CsScTe2 (C2/c)

This crystal was modelled from CsAlTe2 (C2/c) by replacing Al by Sc.

Method
Our DFT code relaxed the cell in r2SCAN, with our DFT code's soft PAW datasets, plane waves to 500 eV, Gaussian smearing of 0.02 eV. A copy was also relaxed with the hybrid HSE06 (VASP), PBEsol (our DFT code) and the machine-learned potential PET-OMAD-S.

Computing times, on virtual CPUs of a shared AMD EPYC server
Method | k-points | One run
r2SCAN (our DFT code) | 4×4×4 | 86 s on 1 CPU
PBEsol (our DFT code) | 4×4×4 | 56 s on 1 CPU
HSE06 (VASP) | 3×3×3 | not given
PET-OMAD-S | n/a | under 1 s on 1 CPU
One run is the wall time to compute the 8-atom cell from scratch, at fixed geometry with those k-points, plus any analysis of its bands, orbitals and charges, which differs between methods. Semilocal runs correct the energies, forces and stresses of HSE06 (VASP) for a coarse k-mesh, and a single run's time leaves them out.

Spin-orbit coupling is left out of the properties listed below, though the crystal holds Te. The HSE06 k-mesh is coarse, which can put its gap about 0.05 eV off.

Properties
Property | r2SCAN | HSE06 | PBEsol | PET-OMAD-S
Band gap (eV) | 1.68 | 2.26 | 1.24 | n/a
Formation energy (eV/atom) | −1.405 | −1.360 | −1.128 | −1.131
Volume per atom (Å³) | 46.36 | 47.22 | 43.18 | 43.37
Mean static permittivity | 8.2 | n/a | n/a | n/a
Bulk modulus (GPa) | n/a | n/a | 11 | 10
Harmonic-mean electron mass (m_e) | 1.715 | 1.454 | 1.657 | n/a
Harmonic-mean hole mass (m_e) | n/a | 1.17 | 0.99 | n/a
Mean electronic permittivity | 4.28 | n/a | n/a | n/a
Shear modulus (GPa) | n/a | n/a | 5 | 5
Debye temperature from elasticity (K) | n/a | n/a | 104 | 104

In r2SCAN the gap is indirect; the valence edge is mainly Te p; the conduction edge is mainly Sc d.

Stability
At 0 K, r2SCAN finds no imaginary vibration at the zone centre.

Structure
Monoclinic, C2/c (No. 15), with a = 8.620 Å, b = 13.528 Å, c = 7.008 Å, β = 114.8°
Sc 4e (0, 0.4928, 1/4)
Te 8f (0.298, 0.1087, 0.384)
Cs 4e (0, 0.1423, 3/4)

Cs has 8 Te at 4.08 to 4.35 Å.